Computed properties of LaYH4 (P4/mmm)

This crystal was modelled from LaH2 (Fm-3m) by making a 1 + 1 superlattice of La and Y (001) planes.

How was it computed?
The geometry is from r2SCAN (our DFT code, 500 eV cutoff) under symmetry constraints. Values from the hybrid HSE06 (our DFT code) follow a separate relaxation.

Computing times, on virtual CPUs of a shared AMD EPYC server
Method | k-points | One run
r2SCAN (our DFT code) | 9×9×7 | 20 s on 1 CPU
r2SCAN+SOC (our DFT code) | 9×9×7 | 32 s on 1 CPU
HSE06 (our DFT code) | 9×9×7 | 40 s on 4 CPUs
HISS (our DFT code) | 9×9×7 | 42 s on 4 CPUs
RPA@r2SCAN (VASP) | n/a | not given
One run is the wall time to compute the 6-atom cell from scratch, at fixed geometry with those k-points, plus any analysis of its bands, orbitals and charges, which differs between methods. The RPA's time for a cell covers about twenty starts of its program, on the primitive cell and several k-meshes, which count as one run.

The plasma energy is the unscreened one, from the bands' slopes on the Fermi surface, which was sampled on a fine grid of its own, and not on the k-mesh. It is not the plasmon's energy, which is shifted by transitions between bands. Among metals that have been measured, Drude fits to optical data mostly come within 10% of such values for simple and noble metals. They are up to about 40% lower for transition metals and their compounds, and lower still for strongly correlated ones. The mean over directions is a root mean square. The resistivity is only the part that phonons cause in a perfect, ordered crystal, by the Boltzmann equation with harmonic phonons and no thermal expansion. In tests, half of 74 compounds measured 1.1 to 2 times r2SCAN's value, or 1.2 to 2.1 times PBEsol's, in part from their defects. A quarter measured more, carbides often several times as much, and a few about a third less than was computed. The mean over directions is the inverse of the mean conductivity, and is near a polycrystal's value. HSE06 tends to make a metal's bands too wide and its moments too large, so a GGA is often nearer to measurement.

Where are the atoms?
The crystal is tetragonal (P4/mmm). Its primitive cell in POSCAR format:
LaYH4
1.0
3.8167 0 0
0 3.8167 0
0 0 5.5085
H Y La
4 1 1
Direct
0.5 0 0.2259
0 0.5 0.7741
0 0.5 0.2259
0.5 0 0.7741
0 0 0
0.5 0.5 0.5

What does the calculation predict?
Property | r2SCAN | HSE06
Formation energy (eV/atom) | −0.763 | −0.758
Volume per atom (Å³) | 13.37 | 13.27
Resistivity from phonons at 300 K (mean over directions), in μΩ cm | 24.7 | n/a
Drude plasma energy (mean over directions), in eV | 3.99 | n/a

It has no band gap in r2SCAN, and the states at the Fermi level are mainly Y d and La d. It has none in HSE06 or HISS either. PBEsol in our DFT code disagrees on the resistivity from phonons at 300 K (mean over directions), giving 17.7 μΩ cm.

What is known of its stability?
At 0 K, r2SCAN finds no imaginary vibration in a supercell of 192 atoms. The RPA's numerical error is about 5 meV per atom in a crystal with a clear gap and 15 in one without, or at times three times that, so it doesn't resolve smaller differences. In RPA@r2SCAN (VASP), at the r2SCAN geometry, this crystal's formation energy from the elements is −0.701 eV/atom.